Relaxed structures: Ti2NbVSi4

Biaxial strain was applied to Ti2NbVSi4 in the (001) plane. Positive strain is tensile. Indices refer to the conventional cell of the ordered crystal (Pmmm). The atoms and the rest of the lattice relaxed, so that the only stress is the imposed one.

Ti2NbVSi4 (Pmmm), -3% biaxial strain in the (001) plane, relaxed in PBE (Quantum ESPRESSO):
{"group": "Pmmm", "cell": {"a": 3.408, "b": 4.266, "c": 7.789}, "sites": [["Nb", "1g", 0, 0.5, 0.5], ["Si", "2q", 0, 0, 0.2451], ["Si", "2t", 0.5, 0.5, 0.24], ["Ti", "1b", 0.5, 0, 0], ["Ti", "1d", 0.5, 0, 0.5], ["V", "1e", 0, 0.5, 0]]}

Ti2NbVSi4 (Pmmm), -1.5% biaxial strain in the (001) plane, relaxed in PBE (Quantum ESPRESSO):
{"group": "Pmmm", "cell": {"a": 3.461, "b": 4.332, "c": 7.659}, "sites": [["Nb", "1g", 0, 0.5, 0.5], ["Si", "2q", 0, 0, 0.2453], ["Si", "2t", 0.5, 0.5, 0.2399], ["Ti", "1b", 0.5, 0, 0], ["Ti", "1d", 0.5, 0, 0.5], ["V", "1e", 0, 0.5, 0]]}

Ti2NbVSi4 (Pmmm), +1.5% biaxial strain in the (001) plane, relaxed in PBE (Quantum ESPRESSO):
{"group": "Pmmm", "cell": {"a": 3.566, "b": 4.464, "c": 7.42}, "sites": [["Nb", "1g", 0, 0.5, 0.5], ["Si", "2q", 0, 0, 0.2459], ["Si", "2t", 0.5, 0.5, 0.2395], ["Ti", "1b", 0.5, 0, 0], ["Ti", "1d", 0.5, 0, 0.5], ["V", "1e", 0, 0.5, 0]]}

Ti2NbVSi4 (Pmmm), +3% biaxial strain in the (001) plane, relaxed in PBE (Quantum ESPRESSO):
{"group": "Pmmm", "cell": {"a": 3.619, "b": 4.53, "c": 7.315}, "sites": [["Nb", "1g", 0, 0.5, 0.5], ["Si", "2q", 0, 0, 0.2463], ["Si", "2t", 0.5, 0.5, 0.2393], ["Ti", "1b", 0.5, 0, 0], ["Ti", "1d", 0.5, 0, 0.5], ["V", "1e", 0, 0.5, 0]]}

Ti2NbVSi4 (Pmmm), +3% biaxial strain in the (001) plane, other dimensions held, relaxed in PBE (Quantum ESPRESSO):
{"group": "Pmmm", "cell": {"a": 3.619, "b": 4.53, "c": 7.532}, "sites": [["Nb", "1g", 0, 0.5, 0.5], ["Si", "2q", 0, 0, 0.2463], ["Si", "2t", 0.5, 0.5, 0.2399], ["Ti", "1b", 0.5, 0, 0], ["Ti", "1d", 0.5, 0, 0.5], ["V", "1e", 0, 0.5, 0]]}
